W5S4Se2Te4 (Cm)

The starting structure is that of WS2 (R3m), with 2/5 of the S replaced by Te and 1/5 of the S replaced by Se in one ordered arrangement.

r2SCAN+D3(BJ): meta-GGA DFT (VASP), gave the structure
PET-OMat-S+D3(BJ): machine-learned potential, relaxed for itself

Computing times, on virtual CPUs of a shared AMD EPYC server
Method | k-points | One run
r2SCAN+D3(BJ) (VASP) | 7×7×2 | not given
r2SCAN+D3(BJ) (GPAW) | 7×7×2 | 70 min on 8 CPUs
r2SCAN+rVV10 (VASP) | 7×7×2 | not given
HSE06 (VASP) | 4×4×1 | not given
PET-OMat-S+D3(BJ) | n/a | under 1 s on 1 CPU
One run is the wall time to compute the 15-atom cell from scratch, at fixed geometry with those k-points, plus any analysis of its bands, orbitals and charges, which differs between methods.

The formation energy's elemental references include the S8 molecule.

Monoclinic, Cm (No. 8), with a = 19.072 Å, b = 3.341 Å, c = 10.203 Å, β = 93.4°
S 2a (0.4038, 0, 0.9563), 2a (0.6059, 0, 0.5675), 2a (0.8112, 0, 0.1587), 2a (0.1194, 0, 0.9680)
Se 2a (0.5332, 0, 0.1692), 2a (0.9962, 0, 0.7434)
Te 2a (0.7364, 0, 0.8093), 2a (0.9464, 0, 0.3903), 2a (0.3374, 0, 0.5945), 2a (0.1937, 0, 0.3387)
W 2a (0.1956, 0, 0.6076), 2a (0.4023, 0, 0.1922), 2a (0.5943, 0, 0.8004), 2a (0.8034, 0, 0.3933), 2a (0.9956, 0, 0.9914)

Method | Formation energy (eV/atom) | Bulk modulus (GPa)
r2SCAN+D3(BJ) | −0.520 | n/a
PET-OMat-S+D3(BJ) | −0.499 | 53

At 0 K, PET-OMat-S+D3(BJ) finds no imaginary vibration in a supercell of 60 atoms.